Relaxed structures: TiAgZnIn

Films of TiAgZnIn with (110) faces were cut to different thicknesses. Each has the bulk's composition, and bare surfaces. The in-plane lattice was held at the bulk's, and all atoms relaxed.

TiAgZnIn (P4mm), relaxed in PBEsol:
{"group": "P4mm", "cell": {"a": 2.975, "c": 7.627}, "sites": [["Ag", "1a", 0, 0, 0.4479], ["In", "1b", 0.5, 0.5, 0.7244], ["Ti", "1a", 0, 0, 0.0002], ["Zn", "1b", 0.5, 0.5, 0.2252]]}

The (110) surface of TiAgZnIn (P4mm), 4.2 Å film, relaxed in r2SCAN:
8
Lattice="7.7165 0 0 0 4.238 0 0 0 15.1039" pbc="T T F"
In 2.208 0 6.31
Ag 4.163 2.119 6.308
Zn 5.855 0 6.681
Ti 0.138 2.119 6.683
Ti 0.138 0 8.421
Zn 5.855 2.119 8.423
Ag 4.163 0 8.796
In 2.208 2.119 8.794

The (110) surface of TiAgZnIn (P4mm), 4.2 Å film, relaxed in PBEsol:
8
Lattice="7.6266 0 0 0 4.2078 0 0 0 15.1039" pbc="T T F"
In 2.195 0 6.331
Ag 4.121 2.104 6.329
Zn 5.784 0 6.654
Ti 0.12 2.104 6.698
Ti 0.12 0 8.406
Zn 5.784 2.104 8.45
Ag 4.121 0 8.775
In 2.195 2.104 8.773

The (110) surface of TiAgZnIn (P4mm), 6.3 Å film, relaxed in r2SCAN:
12
Lattice="7.7165 0 0 0 4.238 0 0 0 17.2078" pbc="T T F"
In 2.175 0 6.27
Ag 4.28 2.119 6.439
Zn 5.938 0 6.639
Ti 0.011 2.119 6.723
Ti 0.112 0 8.604
Ag 4.098 0 8.604
In 2.205 2.119 8.604
Zn 5.867 2.119 8.604
Ti 0.011 2.119 10.485
Zn 5.938 0 10.569
Ag 4.28 2.119 10.769
In 2.175 0 10.938

The (110) surface of TiAgZnIn (P4mm), 6.3 Å film, relaxed in PBEsol:
12
Lattice="7.6266 0 0 0 4.2078 0 0 0 17.2078" pbc="T T F"
In 2.153 0 6.279
Ag 4.219 2.104 6.457
Zn 5.869 0 6.62
Ti 0.012 2.104 6.738
Ti 0.103 0 8.604
Ag 4.067 0 8.604
In 2.193 2.104 8.604
Zn 5.792 2.104 8.604
Ti 0.012 2.104 10.47
Zn 5.869 0 10.588
Ag 4.219 2.104 10.751
In 2.153 0 10.928

The (110) surface of TiAgZnIn (P4mm), 8.4 Å film, relaxed in r2SCAN:
16
Lattice="7.7165 0 0 0 4.238 0 0 0 19.3118" pbc="T T F"
In 2.139 0 6.249
Ag 4.284 2.119 6.481
Zn 5.953 0 6.605
Ti 0.026 2.119 6.679
In 2.159 2.119 8.536
Ti 0.038 0 8.611
Ag 4.184 0 8.629
Zn 5.946 2.119 8.647
Zn 5.946 0 10.665
Ti 0.038 2.119 10.701
Ag 4.184 2.119 10.683
In 2.159 0 10.775
Ti 0.026 0 12.633
Zn 5.953 2.119 12.706
Ag 4.284 0 12.831
In 2.139 2.119 13.063

The (110) surface of TiAgZnIn (P4mm), 8.4 Å film, relaxed in PBEsol:
16
Lattice="7.6266 0 0 0 4.2078 0 0 0 19.3118" pbc="T T F"
In 2.126 0 6.272
Ag 4.229 2.104 6.502
Zn 5.882 0 6.601
Ti 0.019 2.104 6.701
In 2.141 2.104 8.546
Ti 0.035 0 8.616
Ag 4.138 0 8.63
Zn 5.869 2.104 8.653
Zn 5.869 0 10.659
Ti 0.035 2.104 10.695
Ag 4.138 2.104 10.682
In 2.141 0 10.765
Ti 0.019 0 12.611
Zn 5.882 2.104 12.711
Ag 4.229 0 12.809
In 2.126 2.104 13.04
